Relaxed structures: Hf3TiO8

In Hf3TiO8, every Ti atom was replaced by Zr or Sn. Each began in the structure of Hf3TiO8, and the atoms and the lattice relaxed within its symmetry.

Hf3TiO8 (Amm2), unstable to distortion according to a learned potential, relaxed in PBE (VASP):
{"group": "Amm2", "cell": {"a": 3.551, "b": 7.083, "c": 10.486}, "sites": [["Hf", "2a", 0, 0, 0.0012], ["Hf", "4e", 0.5, 0.2471, 0.2497], ["O", "2b", 0.5, 0, 0.0971], ["O", "2b", 0.5, 0, 0.3434], ["O", "2b", 0.5, 0, 0.5834], ["O", "2b", 0.5, 0, 0.8468], ["O", "4d", 0, 0.2404, 0.4099], ["O", "4d", 0, 0.2479, 0.6554], ["Ti", "2a", 0, 0, 0.4982]]}

Hf3SnO8 (Amm2), unstable to distortion according to a learned potential, relaxed in PBE (VASP):
{"group": "Amm2", "cell": {"a": 3.573, "b": 7.235, "c": 10.623}, "sites": [["Hf", "2a", 0, 0, 0.0023], ["Hf", "4e", 0.5, 0.25, 0.2505], ["O", "2b", 0.5, 0, 0.0941], ["O", "2b", 0.5, 0, 0.3422], ["O", "2b", 0.5, 0, 0.596], ["O", "2b", 0.5, 0, 0.8438], ["O", "4d", 0, 0.2439, 0.157], ["O", "4d", 0, 0.2494, 0.9056], ["Sn", "2a", 0, 0, 0.4954]]}

Hf3ZrO8 (Amm2), held on the lattice of Hf3TiO8, relaxed in PBE (VASP):
{"group": "Amm2", "cell": {"a": 3.551, "b": 7.083, "c": 10.486}, "sites": [["Hf", "2a", 0, 0, 0.0007], ["Hf", "4e", 0.5, 0.2497, 0.7499], ["O", "2b", 0.5, 0, 0.0985], ["O", "2b", 0.5, 0, 0.3484], ["O", "2b", 0.5, 0, 0.6006], ["O", "2b", 0.5, 0, 0.849], ["O", "4d", 0, 0.2477, 0.1514], ["O", "4d", 0, 0.2486, 0.9003], ["Zr", "2a", 0, 0, 0.4995]]}
